Crystal record: HgZnP2O7 (C2)

This crystal was derived from MgZnP2O7 (C2; itself made from Mg2P2O7 by substitution) by replacing Mg by Hg.

How was it computed?
VASP relaxed the cell in PBE, with PBE PAW potentials (O, P, Zn, Hg), a 520 eV cutoff, Gaussian smearing of 0.02 eV. That geometry also served for the hybrid HSE06@PBE (GPAW). A copy was also relaxed with the machine-learned potential PET-OMat-S.

Spin-orbit coupling is left out of the properties listed below, though the crystal holds Hg. The formation energy's elemental references include orthorhombic P.

Where are the atoms?
The crystal is monoclinic (C2). Its primitive cell in fractional coordinates:
a, b, c = 5.544, 5.544, 4.607 Å; α, β, γ = 97.52°, 97.52°, 103.81°
O 0.8836 0.6127 0.2847
O 0.3873 0.1164 0.7153
O 0.0274 0.3321 0.7552
O 0.6679 0.9726 0.2448
O 0.0566 0.9434 0
O 0.6359 0.637 0.7926
O 0.363 0.3641 0.2074
Hg 0.2933 0.7067 0.5
P 0.7946 0.7913 0.0867
P 0.2087 0.2054 0.9133
Zn 0.6819 0.3181 0.5

What is known of its stability?
At 0 K, PBE finds no imaginary vibration at the zone centre.

What does the calculation predict?
Property | Method and value
Band gap (eV) | PBE gives 1.98, HSE06@PBE gives 3.70
Formation energy (eV/atom) | PBE gives −1.741
Volume per atom (Å³) | PBE gives 12.22, PET-OMat-S gives 12.20
Mean static permittivity | PBE gives 13.8

In PBE the gap is indirect; the valence edge is mainly O p; the conduction edge is mainly Hg s and O s.

Computing times, on virtual CPUs of a shared server
Method | k-points | One run
PBE (VASP) | 5×5×6 | not given
TPSS (Quantum ESPRESSO) | 5×5×6 | 3.7 min on 12 CPUs
HSE06@PBE (GPAW) | 3×3×4 | not given
PET-OMat-S | n/a | under 1 s on 1 CPU
One run is the wall time to compute the 11-atom cell from scratch, at fixed geometry with those k-points, plus any analysis of its bands, orbitals and charges, which differs between methods.